Computed properties of CaAu2Mg (R-3m)

CaAu2Mg was modelled from CaAu2Zn (R-3m) by replacing Zn by Mg.

Method
The geometry is from r2SCAN (our DFT code, 500 eV cutoff) under symmetry constraints. Values from the hybrid HSE06 (our DFT code) follow a separate relaxation.

Computing times, on virtual CPUs of a shared AMD EPYC server
Method | k-points | One run
r2SCAN (our DFT code) | 10×10×10 | 54 s on 1 CPU
r2SCAN+SOC (our DFT code) | 10×10×10 | 55 s on 2 CPUs
HSE06 (our DFT code) | 8×8×8 | 42 s on 4 CPUs
One run is the wall time to compute the 4-atom cell from scratch, at fixed geometry with those k-points, plus any analysis of its bands, orbitals and charges, which differs between methods.

The plasma energy is the unscreened one, from the bands' slopes on the Fermi surface, which was sampled on a fine grid of its own, and not on the k-mesh. It is not the plasmon's energy, which is shifted by transitions between bands. Among metals that have been measured, Drude fits to optical data mostly come within 10% of such values for simple and noble metals. They are up to about 40% lower for transition metals and their compounds, and lower still for strongly correlated ones. The mean over directions is a root mean square. Spin-orbit coupling can matter with Au: in tests on metals with 5d elements, it lowered the plasma energy by 5% typically and 17% at most. The product ρλ of resistivity and mean free path follows from the Fermi surface alone, which was sampled on a fine grid of its own, and not on the k-mesh. It assumes one mean free path λ for all electrons, and gives neither ρ nor λ by itself. The smaller it is, the less resistivity a thin film's or wire's surfaces add. As a guide to real films it is rough: among metals that have been measured, fits to resistivity against thickness match it for some, and are larger for most, at times tenfold. The mean over directions is a harmonic one, and can be far from the value in any one direction: here the values in the basal plane and along c differ by a factor of up to 1.8. Spin-orbit coupling can matter with Au: in tests on W and Pt, it raised ρλ by 10 to 25%. HSE06 tends to make a metal's bands too wide and its moments too large, so a GGA is often nearer to measurement.

Structure
The crystal is trigonal, R-3m (No. 166, hexagonal axes), with a = 4.656 Å, c = 14.106 Å. Its sites are Ca 3a (0, 0, 0); Mg 3b (0, 0, 1/2); Au 6c (0, 0, 0.2149).

Stability
At 0 K, PBEsol in our DFT code finds an imaginary vibration in a supercell of 256 atoms, which may only come from too few k-points, though PBEsol in the program VASP finds no imaginary vibration at the zone centre.

Properties
Property | r2SCAN | HSE06
Formation energy (eV/atom) | −0.698 | −0.634
Volume per atom (Å³) | 22.07 | 22.48
Drude plasma energy (mean over directions), in eV | 6.34 | n/a
Resistivity times mean free path, ρλ (mean over directions), in 10⁻¹⁶ Ω m² | 11.5 | n/a

It has no band gap in r2SCAN. It has none in HSE06 either.